Relaxed structures: Sc2NiPd

In Sc2NiPd, every Ni atom was replaced by Rh, Pt or Au. Each began in the structure of Sc2NiPd, and the atoms and the lattice relaxed within its symmetry.

Sc2NiPd (P4/mmm), relaxed in r2SCAN (VASP) (doubtful: the k-mesh, or the interpolation on it, may be too coarse):
{"group": "P4/mmm", "cell": {"a": 3.253, "c": 25.398}, "sites": [["Ni", "2g", 0, 0, 0.3201], ["Ni", "2g", 0, 0, 0.4402], ["Pd", "2g", 0, 0, 0.0653], ["Pd", "2g", 0, 0, 0.1952], ["Sc", "1c", 0.5, 0.5, 0], ["Sc", "1d", 0.5, 0.5, 0.5], ["Sc", "2h", 0.5, 0.5, 0.1301], ["Sc", "2h", 0.5, 0.5, 0.26], ["Sc", "2h", 0.5, 0.5, 0.3801]]}

Sc2NiPd (P4/mmm), relaxed in PBEsol (Quantum ESPRESSO) (doubtful: the k-mesh, or the interpolation on it, may be too coarse):
{"group": "P4/mmm", "cell": {"a": 3.22, "c": 25.136}, "sites": [["Ni", "2g", 0, 0, 0.32], ["Ni", "2g", 0, 0, 0.4402], ["Pd", "2g", 0, 0, 0.0653], ["Pd", "2g", 0, 0, 0.1951], ["Sc", "1c", 0.5, 0.5, 0], ["Sc", "1d", 0.5, 0.5, 0.5], ["Sc", "2h", 0.5, 0.5, 0.1301], ["Sc", "2h", 0.5, 0.5, 0.26], ["Sc", "2h", 0.5, 0.5, 0.3801]]}

Sc2PdRh (P4/mmm), relaxed in r2SCAN (VASP):
{"group": "P4/mmm", "cell": {"a": 3.238, "c": 26.359}, "sites": [["Pd", "2g", 0, 0, 0.0645], ["Pd", "2g", 0, 0, 0.1919], ["Rh", "2g", 0, 0, 0.316], ["Rh", "2g", 0, 0, 0.4388], ["Sc", "1c", 0.5, 0.5, 0], ["Sc", "1d", 0.5, 0.5, 0.5], ["Sc", "2h", 0.5, 0.5, 0.1279], ["Sc", "2h", 0.5, 0.5, 0.2556], ["Sc", "2h", 0.5, 0.5, 0.3779]]}

Sc2PdRh (P4/mmm), relaxed in PBEsol (Quantum ESPRESSO):
{"group": "P4/mmm", "cell": {"a": 3.205, "c": 26.11}, "sites": [["Pd", "2g", 0, 0, 0.0645], ["Pd", "2g", 0, 0, 0.1919], ["Rh", "2g", 0, 0, 0.316], ["Rh", "2g", 0, 0, 0.4388], ["Sc", "1c", 0.5, 0.5, 0], ["Sc", "1d", 0.5, 0.5, 0.5], ["Sc", "2h", 0.5, 0.5, 0.1279], ["Sc", "2h", 0.5, 0.5, 0.2556], ["Sc", "2h", 0.5, 0.5, 0.3779]]}

Sc2PdPt (P4/mmm), relaxed in r2SCAN (VASP) (doubtful: the k-mesh, or the interpolation on it, may be too coarse):
{"group": "P4/mmm", "cell": {"a": 3.327, "c": 25.798}, "sites": [["Pd", "2g", 0, 0, 0.0629], ["Pd", "2g", 0, 0, 0.1885], ["Pt", "2g", 0, 0, 0.3134], ["Pt", "2g", 0, 0, 0.4379], ["Sc", "1c", 0.5, 0.5, 0], ["Sc", "1d", 0.5, 0.5, 0.5], ["Sc", "2h", 0.5, 0.5, 0.1258], ["Sc", "2h", 0.5, 0.5, 0.2519], ["Sc", "2h", 0.5, 0.5, 0.3759]]}

Sc2PdPt (P4/mmm), relaxed in PBEsol (Quantum ESPRESSO) (doubtful: the k-mesh, or the interpolation on it, may be too coarse):
{"group": "P4/mmm", "cell": {"a": 3.293, "c": 25.517}, "sites": [["Pd", "2g", 0, 0, 0.0628], ["Pd", "2g", 0, 0, 0.1884], ["Pt", "2g", 0, 0, 0.3133], ["Pt", "2g", 0, 0, 0.4378], ["Sc", "1c", 0.5, 0.5, 0], ["Sc", "1d", 0.5, 0.5, 0.5], ["Sc", "2h", 0.5, 0.5, 0.1256], ["Sc", "2h", 0.5, 0.5, 0.2516], ["Sc", "2h", 0.5, 0.5, 0.3757]]}

Sc2PdAu (P4/mmm), relaxed in r2SCAN (VASP) (doubtful: the k-mesh, or the interpolation on it, may be too coarse):
{"group": "P4/mmm", "cell": {"a": 3.322, "c": 27.135}, "sites": [["Au", "2g", 0, 0, 0.3065], ["Au", "2g", 0, 0, 0.4356], ["Pd", "2g", 0, 0, 0.0601], ["Pd", "2g", 0, 0, 0.1813], ["Sc", "1c", 0.5, 0.5, 0], ["Sc", "1d", 0.5, 0.5, 0.5], ["Sc", "2h", 0.5, 0.5, 0.1207], ["Sc", "2h", 0.5, 0.5, 0.2417], ["Sc", "2h", 0.5, 0.5, 0.371]]}

Sc2PdAu (P4/mmm), relaxed in PBEsol (Quantum ESPRESSO) (doubtful: the k-mesh, or the interpolation on it, may be too coarse):
{"group": "P4/mmm", "cell": {"a": 3.285, "c": 26.899}, "sites": [["Au", "2g", 0, 0, 0.3063], ["Au", "2g", 0, 0, 0.4355], ["Pd", "2g", 0, 0, 0.0601], ["Pd", "2g", 0, 0, 0.181], ["Sc", "1c", 0.5, 0.5, 0], ["Sc", "1d", 0.5, 0.5, 0.5], ["Sc", "2h", 0.5, 0.5, 0.1205], ["Sc", "2h", 0.5, 0.5, 0.2413], ["Sc", "2h", 0.5, 0.5, 0.3709]]}

Sc2PdRh (P4/mmm), held on the lattice of Sc2NiPd, relaxed in r2SCAN (VASP) (doubtful: the k-mesh, or the interpolation on it, may be too coarse):
{"group": "P4/mmm", "cell": {"a": 3.252, "c": 25.397}, "sites": [["Pd", "2g", 0, 0, 0.0644], ["Pd", "2g", 0, 0, 0.1915], ["Rh", "2g", 0, 0, 0.3157], ["Rh", "2g", 0, 0, 0.4387], ["Sc", "1c", 0.5, 0.5, 0], ["Sc", "1d", 0.5, 0.5, 0.5], ["Sc", "2h", 0.5, 0.5, 0.1276], ["Sc", "2h", 0.5, 0.5, 0.2545], ["Sc", "2h", 0.5, 0.5, 0.3774]]}

Sc2PdRh (P4/mmm), held on the lattice of Sc2NiPd, relaxed in PBEsol (Quantum ESPRESSO) (doubtful: the k-mesh, or the interpolation on it, may be too coarse):
{"group": "P4/mmm", "cell": {"a": 3.22, "c": 25.136}, "sites": [["Pd", "2g", 0, 0, 0.0644], ["Pd", "2g", 0, 0, 0.1915], ["Rh", "2g", 0, 0, 0.3158], ["Rh", "2g", 0, 0, 0.4387], ["Sc", "1c", 0.5, 0.5, 0], ["Sc", "1d", 0.5, 0.5, 0.5], ["Sc", "2h", 0.5, 0.5, 0.1276], ["Sc", "2h", 0.5, 0.5, 0.2547], ["Sc", "2h", 0.5, 0.5, 0.3775]]}
